Relaxed structures: CdTiO3

In CdTiO3, every Cd atom was replaced by Ca or Zn. Each began in the structure of CdTiO3, and the atoms and the lattice relaxed within its symmetry.

ZnTiO3 (Pm-3m), unstable to distortion according to a learned potential, relaxed in r2SCAN (VASP):
{"group": "Pm-3m", "cell": {"a": 3.809}, "sites": [["O", "3c", 0, 0.5, 0.5], ["Ti", "1b", 0.5, 0.5, 0.5], ["Zn", "1a", 0, 0, 0]]}

ZnTiO3 (Pm-3m), unstable to distortion according to a learned potential, relaxed in PBEsol (VASP):
{"group": "Pm-3m", "cell": {"a": 3.8}, "sites": [["O", "3c", 0, 0.5, 0.5], ["Ti", "1b", 0.5, 0.5, 0.5], ["Zn", "1a", 0, 0, 0]]}

ZnTiO3 (Pm-3m), unstable to distortion according to a learned potential, relaxed in PBE (CP2K):
{"group": "Pm-3m", "cell": {"a": 3.841}, "sites": [["O", "3c", 0, 0.5, 0.5], ["Ti", "1b", 0.5, 0.5, 0.5], ["Zn", "1a", 0, 0, 0]]}

ZnTiO3 (Pm-3m), held on the lattice of CdTiO3, relaxed in r2SCAN (VASP):
{"group": "Pm-3m", "cell": {"a": 3.851}, "sites": [["O", "3c", 0, 0.5, 0.5], ["Ti", "1b", 0.5, 0.5, 0.5], ["Zn", "1a", 0, 0, 0]]}

ZnTiO3 (Pm-3m), held on the lattice of CdTiO3, relaxed in PBEsol (VASP):
{"group": "Pm-3m", "cell": {"a": 3.84}, "sites": [["O", "3c", 0, 0.5, 0.5], ["Ti", "1b", 0.5, 0.5, 0.5], ["Zn", "1a", 0, 0, 0]]}

ZnTiO3 (Pm-3m), held on the lattice of CdTiO3, relaxed in PBE (CP2K):
{"group": "Pm-3m", "cell": {"a": 3.888}, "sites": [["O", "3c", 0, 0.5, 0.5], ["Ti", "1b", 0.5, 0.5, 0.5], ["Zn", "1a", 0, 0, 0]]}
